Computed properties of Sr8Te5Se (C2/m)

This crystal was derived from Sr4Te3 (R-3m) by replacing 16.7% of the Te by Se in an ordered pattern.

How was it computed?
The geometry is from r2SCAN (500 eV cutoff) under symmetry constraints. Single-point runs followed with the hybrid HSE06. Values from PBEsol follow a separate relaxation.

Computing times, on virtual CPUs of a shared AMD EPYC server
Method | k-points | One run
r2SCAN | 7×4×7 | 2.8 min on 2 CPUs
PBEsol | 7×4×7 | 2.4 min on 2 CPUs
HSE06 | 7×4×7 | 86 s on 16 CPUs
One run is the wall time to compute the 14-atom cell from scratch, at fixed geometry with those k-points, plus any analysis of its bands, orbitals and charges, which differs between methods.

HSE06 tends to make a metal's bands too wide and its moments too large, so a GGA is often nearer to measurement. The density of states is a broadened average over interpolated bands, and can be 20% or more from the value at the Fermi level itself.

Where are the atoms?
The crystal is monoclinic (C2/m). Its primitive cell in extended XYZ format, in Å:
14
Lattice="-4.0109 -2.3157 0 4.0117 -6.9484 0.001 -2.6731 -0.0014 15.1844" pbc="T T T"
Sr -3.994 -2.345 5.837
Sr -0.015 -4.605 5.798
Sr 1.322 -6.921 9.348
Sr -2.657 -4.661 9.388
Sr -1.299 -7.014 1.881
Sr -1.373 -2.254 1.818
Sr -1.374 -2.252 13.304
Sr -1.3 -7.011 13.368
Se 0 0 0
Te 0 -4.632 0.001
Te -4.015 -2.308 11.309
Te 0.006 -4.641 11.381
Te 1.343 -6.957 3.877
Te -2.678 -4.624 3.805

What does the calculation predict?
Method | Formation energy (eV/atom) | Volume per atom (Å³) | Density of states within 0.4 eV of E_F (states/eV per atom)
r2SCAN | −1.742 | 40.30 | 0.24
HSE06 | n/a | n/a | 0.18
PBEsol | −1.485 | 38.45 | 0.29

It has no band gap in r2SCAN, and the states at the Fermi level are mainly Sr d and Sr s. It has none in HSE06 either.

What is known of its stability?
At 0 K, the machine-learned potential PET-OMAD-S finds no imaginary vibration in a supercell of 56 atoms. Its r2SCAN energy of mixing from Sr4Te3 and Sr4Se3 in the R-3m structure is +8 meV/atom.